Computed properties of W4SnMo3S16 (P-6m2)

W4SnMo3S16 was derived from WMoS4 (P-6m2; itself made from WS2 by substitution) by replacing 25% of the Mo by Sn in an ordered pattern.

The geometry is from PBE+D3(BJ) (420 eV cutoff) under symmetry constraints.

Computing times, on virtual CPUs of a shared Intel Xeon (Granite Rapids) server
Method | k-points | One run
PBE+D3(BJ) | 6×6×3 | 3.4 min on 1 CPU
HSE06 | 3×3×2 | 4.5 min on 4 CPUs
One run is the wall time to compute the 24-atom cell from scratch, at fixed geometry with those k-points, plus any analysis of its bands, orbitals and charges, which differs between methods.

The density of states is a broadened average over interpolated bands, and can be 20% or more from the value at the Fermi level itself. The formation energy's elemental references include the S8 molecule.

The crystal is hexagonal, P-6m2 (No. 187), with a = 6.444 Å, c = 11.992 Å. Its sites are S 6n (0.0175, 0.5088, 0.3675), 2g (0, 0, 0.3724), 2i (2/3, 1/3, 0.1293), 6n (0.1667, 0.3334, 0.1292); Sn 1f (2/3, 1/3, 1/2); Mo 3k (0.1675, 0.3350, 1/2); W 3j (1/2, 0.0000, 0), 1a (0, 0, 0).

Its PBE+D3(BJ) energy of mixing from WMoS4 and WSnS4 in the P-6m2 structure is +95 meV/atom.

Property | PBE+D3(BJ)
Formation energy (eV/atom) | −0.771
Volume per atom (Å³) | 17.97
Density of states within 0.4 eV of E_F (states/eV per atom) | 0.24

It has no band gap in PBE+D3(BJ), and the states at the Fermi level are mainly Mo d and S p.